Crystal record: B5As2Sb3 (R3m)

B5As2Sb3 was derived from Ga5As2Sb3 (R3m; itself made from GaSb by substitution) by replacing Ga by B.

The geometry is from PBE (VASP, 520 eV cutoff) under symmetry constraints. Values from the machine-learned potential PET-OMat-S follow a separate relaxation.

Computing times, on virtual CPUs of a shared server
Method | k-points | One run
PBE (VASP) | 8×8×8 | 2.1 min on 1 CPU
TPSS (VASP) | 8×8×8 | 9.5 min on 1 CPU
PET-OMat-S | n/a | under 1 s on 1 CPU
One run is the wall time to compute the 10-atom cell from scratch, at fixed geometry with those k-points, plus any analysis of its bands, orbitals and charges, which differs between methods.

{"space_group": "R3m (No. 160, hexagonal axes)", "abc_angstrom": [3.612, 3.612, 44.21], "angles": [90, 90, 120], "sites": [["B", "3a", 0, 0, 0.9953], ["B", "3a", 0, 0, 0.3983], ["B", "3a", 0, 0, 0.8012], ["B", "3a", 0, 0, 0.2046], ["B", "3a", 0, 0, 0.6], ["As", "3a", 0, 0, 0.5528], ["As", "3a", 0, 0, 0.9484], ["Sb", "3a", 0, 0, 0.3469], ["Sb", "3a", 0, 0, 0.7497], ["Sb", "3a", 0, 0, 0.1527]]}

At 0 K, PET-OMat-S finds no imaginary vibration in a supercell of 40 atoms. In PBE it is unstable against its elements.

Property | PBE | PET-OMat-S
Band gap (eV) | 0.68 | n/a
Formation energy (eV/atom) | 0.278 | 0.285
Volume per atom (Å³) | 16.65 | 16.64
Bulk modulus (GPa) | n/a | 106
Harmonic-mean electron mass (m_e) | 0.318 | n/a
Harmonic-mean hole mass (m_e) | 0.23 | n/a

In PBE the gap is indirect; the valence edge is mainly B p and Sb p.